Pb2SbAuTe5 (P3m1)

This crystal was derived from Ge2SbAuTe5 (P3m1; itself made from Ge2Sb2Te5 by substitution) by replacing Ge by Pb.

We optimised the atoms and lattice with plane-wave rev-vdW-DF2 in VASP, keeping the symmetry. For comparison we relaxed it with LDA (GPAW).

Computing times, on virtual CPUs of a shared server
Method | k-points | One run
rev-vdW-DF2 (VASP) | 8×8×2 | not given
LDA (GPAW) | 8×8×2 | 2.8 min on 4 CPUs
SCAN (GPAW) | 8×8×2 | 4.9 min on 4 CPUs
One run is the wall time to compute the 9-atom cell from scratch, at fixed geometry with those k-points, plus any analysis of its bands, orbitals and charges, which differs between methods.

The density of states is a broadened average over interpolated bands, and can be 20% or more from the value at the Fermi level itself.

The crystal is trigonal (P3m1). Its primitive cell in extended XYZ format, in Å:
9
Lattice="2.1791 -3.7743 0 2.1791 3.7743 0 0 0 16.9669" pbc="T T T"
Pb 2.179 1.258 14.826
Pb 2.179 -1.258 1.878
Sb 0 0 5.89
Te 0 0 16.838
Te 2.179 -1.258 12.809
Te 2.179 1.258 3.906
Te 2.179 1.258 9.903
Te 2.179 -1.258 7.592
Au 0 0 11.194

Property | rev-vdW-DF2 | LDA
Formation energy (eV/atom) | −0.152 | n/a
Volume per atom (Å³) | 31.01 | 28.97
Density of states at E_F (states/eV per atom) | 0.68 | 0.65

It has no band gap in rev-vdW-DF2.